SrCa3Bi6 (C2)

SrCa3Bi6 was derived from Ba2Bi3 (Immm) by replacing Ba by Ca, then replacing 25% of the Ca by Sr in an ordered pattern.

Method
The DFT code relaxed the cell in PBEsol, with the DFT code's soft PAW datasets, plane waves to 420 eV, Gaussian smearing of 0.1 eV. A copy was also relaxed with the machine-learned potential MACE-MPA-0 and r2SCAN.

Computing times, on virtual CPUs of a shared AMD EPYC server
Method | k-points | One run
PBEsol | 6×6×5 | 2.2 min on 1 CPU
r2SCAN | 6×6×5 | 2.2 min on 1 CPU
MACE-MPA-0 | n/a | under 1 s on 1 CPU
One run is the wall time to compute the 10-atom cell from scratch, at fixed geometry with those k-points, plus any analysis of its bands, orbitals and charges, which differs between methods.

The density of states is a broadened average over interpolated bands, and can be 20% or more from the value at the Fermi level itself.

Structure
Monoclinic, C2 (No. 5), with a = 9.070 Å, b = 9.151 Å, c = 8.835 Å, β = 118.9°
Sr 2a (0, 0.280, 0)
Ca 2b (0, 0.272, 1/2), 2a (0, 0.722, 0), 2b (0, 0.728, 1/2)
Bi 4c (0.486, 0.496, 0.243), 4c (0.299, 0.000, 0.160), 4c (0.298, 0.003, 0.637)

Properties
Property | PBEsol | MACE-MPA-0 | r2SCAN
Formation energy (eV/atom) | −0.672 | −0.640 | −0.744
Volume per atom (Å³) | 32.10 | 34.51 | 33.22
Bulk modulus (GPa) | 41 | 35 | 40
Density of states within 0.4 eV of E_F (states/eV per atom) | 0.42 | n/a | 0.39
Shear modulus (GPa) | 16 | 14 | 16
Debye temperature from elasticity (K) | 153 | 144 | 153

It has no band gap in PBEsol, and the states at the Fermi level are mainly Bi p.

Stability
At 0 K, PBEsol finds no imaginary vibration at the zone centre, though MACE-MPA-0 finds a vibration that is very soft or unstable. Its PBEsol energy of mixing from Ca2Bi3 and Sr2Bi3 in the Immm structure is +4 meV/atom.